HfTaCrN3 (C2/m)

HfTaCrN3 was derived from HfNbCrN3 (Imm2; itself made from HfN by substitution) by rearranging the Nb and Hf atoms into a pattern of space group C2/m, then replacing Nb by Ta.

PBEsol: plane-wave DFT (our DFT code), gave the structure
HSE06: hybrid DFT (our DFT code), relaxed for itself
MACE-MPA-0: machine-learned potential, relaxed for itself

Computing times, on virtual CPUs of a shared AMD EPYC server
Method | k-points | One run
PBEsol (our DFT code) | 7×7×6 | 2.2 min on 1 CPU
MS1 (VASP) | 7×7×6 | not given
r2SCAN (our DFT code) | 7×7×6 | 2.2 min on 1 CPU
HSE06 (our DFT code) | 7×7×6 | 2.7 min on 12 CPUs
HISS (our DFT code) | 7×7×6 | 2.6 min on 12 CPUs
MACE-MPA-0 | n/a | under 1 s on 1 CPU
PBEsol+DMFT (w2dynamics) | 8×8×6 | not given
One run is the wall time to compute the 12-atom cell from scratch, at fixed geometry with those k-points, plus any analysis of its bands, orbitals and charges, which differs between methods. DMFT's k-points and times are for primitive cells, which can have fewer atoms, and one run covers its bands and all the iterations of its loop.

HSE06 tends to make a metal's bands too wide and its moments too large, so a GGA is often nearer to measurement. Bulk HfTaCrN3 was computed with parallel spins. At its relaxed geometry under PBEsol, the lower of two antiparallel starts ends within 15 meV per magnetic atom, so the true order is left open.

data_HfTaCrN3
_symmetry_space_group_name_H-M 'C2/m'
_symmetry_Int_Tables_number 12
_cell_length_a 5.347
_cell_length_b 9.141
_cell_length_c 5.326
_cell_angle_alpha 90
_cell_angle_beta 109.21
_cell_angle_gamma 90
loop_
_atom_site_label
_atom_site_fract_x
_atom_site_fract_y
_atom_site_fract_z
N1 0.2469 0.1611 0.2411
N2 0.2451 0 0.7463
Cr1 0 0 0
Cr2 0 0.5 0.5
Ta1 0 0.3465 0
Hf1 0 0.1652 0.5

At 0 K, PBEsol finds no imaginary vibration at the zone centre, though r2SCAN in our DFT code finds it unstable, with imaginary vibration at the zone centre (down to 53i cm⁻¹).

Property | Method and value
Formation energy (eV/atom) | PBEsol gives −1.159, MACE-MPA-0 gives −1.080
Spin moment per atom (μB) | PBEsol gives 0.32, HSE06 gives 0.49
Volume per atom (Å³) | PBEsol gives 10.24, MACE-MPA-0 gives 10.41
Bulk modulus (GPa) | PBEsol gives 283, MACE-MPA-0 gives 209

It has no band gap in PBEsol, and the states at the Fermi level are mainly Cr d and Ta d. It has none in HSE06 or HISS either. Dynamical mean-field theory (PBEsol+DMFT in w2dynamics; U = 5.7 eV and J = 0.7 eV on Cr d; a static U of 6 eV on N p) describes the paramagnet at 600 K. Such results depend on U and J, and some true Mott insulators stay metals. The paramagnet is a bad metal, in which d electrons of Cr scatter too strongly to form quasiparticles, so it has no mass enhancement. It has unscreened d moments of up to 1.9 μB.